Crystal record: Pb2VO2F5 (P-1)

The starting structure is Crystallography Open Database 7221865.

Method
VASP relaxed the atoms and the lattice in PBE+U, with PBE PAW potentials (O, F, V_pv, Pb_d), a 520 eV cutoff, Gaussian smearing of 0.05 eV, U = 3.25 eV on V d and 5×4×3 k-points along the computed cell's own vectors. r2SCAN was run once at that geometry, with no U, from the same starting spins. The spins are collinear and spin–orbit coupling is left out, so no moment has an orbital part. An atom's moment is the part within a sphere round it, so the atoms' moments needn't add up to the cell's.

Computing times, on virtual CPUs of a shared Intel Xeon server
Method | k-points | Work | Runs | Total CPU time
PBE+U (VASP) | 5×4×3 | 1 cell of 20 atoms, relaxed | 3 | 3.6 h
r2SCAN (VASP) | 5×4×3 | 1 cell of 20 atoms, fixed geometry | 1 | 3.5 h
A total includes any relaxation, mostly from another method's geometry, and further runs for band edges, spin states, other properties or references, whose cells and meshes can differ.

The PBE+U formation energy is against the pure elements, each relaxed by the same method but with no U on V. It includes the fitted corrections of Wang et al. (2021) that the Materials Project uses: −0.687 eV for each O, −0.462 eV for each F and −1.700 eV for each V. In a test on known compounds, such values lay typically 0.05 eV per atom from measured enthalpies, and over 0.18 in one case of ten. It doesn't show whether the crystal is stable against other compounds.

Structure
The crystal is triclinic, P-1 (No. 2), with a = 5.995 Å, b = 7.361 Å, c = 8.202 Å, α = 99.1°, β = 110.3°, γ = 109.2°. These and the sites are of the conventional cell, and the computed one has 20 atoms.

Element | Site | Position | Spin moment in PBE+U (μB) | Spin moment in r2SCAN (μB)
O | 2i | 0.0912, 0.2367, 0.0935 | 0.00 | 0.00
O | 2i | 0.5294, 0.1740, 0.2018 | 0.00 | 0.00
F | 2i | 0.1297, 0.5958, 0.4008 | 0.00 | 0.00
F | 2i | 0.2696, 0.0206, 0.4892 | 0.00 | 0.00
F | 2i | 0.2695, 0.1488, 0.8506 | 0.00 | 0.00
F | 2i | 0.5457, 0.5471, 0.3030 | 0.00 | 0.00
F | 2i | 0.7006, 0.4702, 0.0389 | 0.00 | 0.00
V | 2i | 0.3877, 0.3117, 0.0938 | 0.00 | 0.00
Pb | 2i | 0.0041, 0.2427, 0.3878 | 0.00 | 0.00
Pb | 2i | 0.3154, 0.7996, 0.2415 | 0.00 | 0.00

Results
Net spin moment of the 20-atom cell: PBE+U gives 0.00 μB, r2SCAN gives 0.00 μB
Formation energy: PBE+U gives −2.620 eV/atom
Volume: PBE+U gives 15.26 Å³ per atom

In PBE+U the state given has no atom with a moment of 0.1 μB or more, and a gap at the computed k-points. Its spins started with sizes of 3 μB on V. The crystal was first relaxed from a start with parallel spins, and one other pattern of signs was then tried at that geometry. That ended with much the same moments as the first. An order that wasn't tried may lie lower. The relaxation kept the symmetry of the atoms and their starting spins. Any distortions of under 0.02 Å were then averaged out.